IrAg2Cu4Al (Pmm2)

This crystal was modelled from NiAg2Cu4Al (Pmm2; itself made from Cu3Al by substitution) by replacing Ni by Ir.

How was it computed?
PBEsol: plane-wave DFT (VASP), gave the structure
SevenNet-l3i5: machine-learned potential, relaxed for itself

Computing times, on virtual CPUs of a shared server
Method | k-points | One run
PBEsol (VASP) | 9×8×9 | 2.7 min on 4 CPUs
SevenNet-l3i5 | n/a | under 1 s on 1 CPU
One run is the wall time to compute the 8-atom cell from scratch, at fixed geometry with those k-points, plus any analysis of its bands, orbitals and charges, which differs between methods.

The density of states is a broadened average over interpolated bands, and can be 20% or more from the value at the Fermi level itself.

Where are the atoms?
Orthorhombic, Pmm2 (No. 25), with a = 4.259 Å, b = 5.348 Å, c = 4.754 Å
Al 1a (0, 0, 0.639)
Ir 1d (1/2, 1/2, 0.342)
Cu 1b (0, 1/2, 0.650), 1c (1/2, 0, 0.332), 2g (0, 0.253, 0.176)
Ag 2h (1/2, 0.248, 0.842)

What does the calculation predict?
Property | Method and value
Formation energy (eV/atom) | PBEsol gives 0.087, SevenNet-l3i5 gives 0.100
Volume per atom (Å³) | PBEsol gives 13.53, SevenNet-l3i5 gives 14.18
Bulk modulus (GPa) | SevenNet-l3i5 gives 141
Density of states at E_F (states/eV per atom) | PBEsol gives 0.46

It has no band gap in PBEsol, and the states at the Fermi level are mainly Ir d and Cu d.

What is known of its stability?
At 0 K, SevenNet-l3i5 finds no imaginary vibration in a supercell of 64 atoms. In PBEsol it is unstable against its elements.